BaMgAg2Al2 (P-3m1)

This crystal was derived from BaMgAu2Al2 (P-3m1) by replacing Au by Ag.

Our DFT code relaxed the cell in r2SCAN, with our DFT code's soft PAW datasets, plane waves to 500 eV, Gaussian smearing of 0.1 eV. A copy was also relaxed with the hybrid HSE06 (our DFT code), PBEsol (our DFT code) and the machine-learned potential PET-MAD-S 1.6.

Computing times, on virtual CPUs of a shared AMD EPYC server
Method | k-points | One run
r2SCAN (our DFT code) | 11×11×5 | 62 s on 1 CPU
PBEsol (our DFT code) | 11×11×5 | 40 s on 1 CPU
r2SCAN+SOC (our DFT code) | 11×11×5 | 1.7 min on 4 CPUs
r2SCAN-L (VASP) | 11×11×5 | not given
HSE06 (our DFT code) | 9×9×4 | 40 s on 6 CPUs
HISS+SOC (our DFT code) | 9×9×4 | 2.2 min on 16 CPUs
PET-MAD-S 1.6 | n/a | 1.4 s on 1 CPU
One run is the wall time to compute the 6-atom cell from scratch, at fixed geometry with those k-points, plus any analysis of its bands, orbitals and charges, which differs between methods.

HSE06 tends to make a metal's bands too wide and its moments too large, so a GGA is often nearer to measurement. The density of states is a broadened average over interpolated bands, and can be 20% or more from the value at the Fermi level itself.

Property | Method and value
Formation energy (eV/atom) | r2SCAN gives −0.239, HSE06 gives −0.226, PBEsol gives −0.239, PET-MAD-S 1.6 gives −0.254
Volume per atom (Å³) | r2SCAN gives 24.08, HSE06 gives 24.38, PBEsol gives 23.36, PET-MAD-S 1.6 gives 23.95
Bulk modulus (GPa) | HSE06 gives 49, PBEsol gives 53, PET-MAD-S 1.6 gives 50
Density of states at E_F (states/eV per atom) | r2SCAN gives 0.42, HSE06 gives 0.39, PBEsol gives 0.50
Highest phonon at Γ (cm⁻¹) | r2SCAN gives 267, HSE06 gives 259, PBEsol gives 269, PET-MAD-S 1.6 gives 272

It has no band gap in r2SCAN, and the states at the Fermi level are mainly Al p. It has none in HSE06 or HISS+SOC either.

At 0 K, r2SCAN finds no imaginary vibration at the zone centre.

data_BaMgAg2Al2
_symmetry_space_group_name_H-M 'P-3m1'
_symmetry_Int_Tables_number 164
_cell_length_a 4.562
_cell_length_b 4.562
_cell_length_c 8.014
_cell_angle_alpha 90
_cell_angle_beta 90
_cell_angle_gamma 120
loop_
_atom_site_label
_atom_site_fract_x
_atom_site_fract_y
_atom_site_fract_z
Mg1 0 0 0.5
Al1 0.6667 0.3333 0.3165
Ba1 0 0 0
Ag1 0.3333 0.6667 0.3348